Fe2Mn (Immm)

Fe2Mn was built from Fe2Ni (Immm) by replacing Ni by Mn.

PBEsol: plane-wave DFT (our DFT code), gave the structure
MACE-MPA-0: machine-learned potential, relaxed for itself
r2SCAN: meta-GGA DFT (our DFT code), relaxed for itself

Computing times, on virtual CPUs of a shared AMD EPYC server
Method | k-points | One run
PBEsol (our DFT code) | 15×15×15 | 90 s on 1 CPU
r2SCAN (our DFT code) | 15×15×15 | 83 s on 1 CPU
v2-sregTM (VASP) | 15×15×15 | not given
MACE-MPA-0 | n/a | under 1 s on 1 CPU
PBEsol+DMFT (w2dynamics) | 16×16×16 | not given
One run is the wall time to compute the 3-atom cell from scratch, at fixed geometry with those k-points, plus any analysis of its bands, orbitals and charges, which differs between methods. DMFT's k-points and times are for primitive cells, which can have fewer atoms, and one run covers its bands and all the iterations of its loop.

The formation energy's elemental references include antiferromagnetic fcc Mn. The Fermi velocity is from interpolated bands, which at times puts it 10 to 20% too low. The density of states is a broadened average over interpolated bands, and can be 20% or more from the value at the Fermi level itself. Bulk Fe2Mn was computed with parallel spins. At its relaxed geometry under PBEsol, the lower of two antiparallel starts ends about 20 meV per magnetic atom lower, so the moment, gap and stability given are not the ground state's.

data_Fe2Mn
_symmetry_space_group_name_H-M 'Immm'
_symmetry_Int_Tables_number 71
_cell_length_a 2.431
_cell_length_b 3.465
_cell_length_c 7.362
_cell_angle_alpha 90
_cell_angle_beta 90
_cell_angle_gamma 90
loop_
_atom_site_label
_atom_site_fract_x
_atom_site_fract_y
_atom_site_fract_z
Fe1 0 0 0.3343
Mn1 0 0 0

Property | Method and value
Formation energy (eV/atom) | MACE-MPA-0 gives 0.046
Spin moment per atom (μB) | r2SCAN gives 3.08
Volume per atom (Å³) | MACE-MPA-0 gives 10.66
Bulk modulus (GPa) | MACE-MPA-0 gives 128
Density of states at E_F (states/eV per atom) | r2SCAN gives 0.70
Mean Fermi velocity (10⁵ m/s) | r2SCAN gives 3.9

The force field MEAM disagrees on the volume per atom, giving 12.00 Å³. All-electron PBEsol in the program FLEUR has no result, as it didn't converge within the allowed steps. The hybrid HSE06 in our DFT code has no result, as its electronic state failed the program's own checks. Dynamical mean-field theory (PBEsol+DMFT in w2dynamics; U = 6.6 eV and J = 0.82 eV on Fe d; U = 6 eV and J = 0.76 eV on Mn d) describes the paramagnet at 600 K. Such results depend on U and J. The paramagnet is a Fermi liquid. It has a mass enhancement of 2.0 and no large unscreened d moment.

At 0 K, PBEsol finds no imaginary vibration at the zone centre, though r2SCAN finds almost no stiffness against one strain.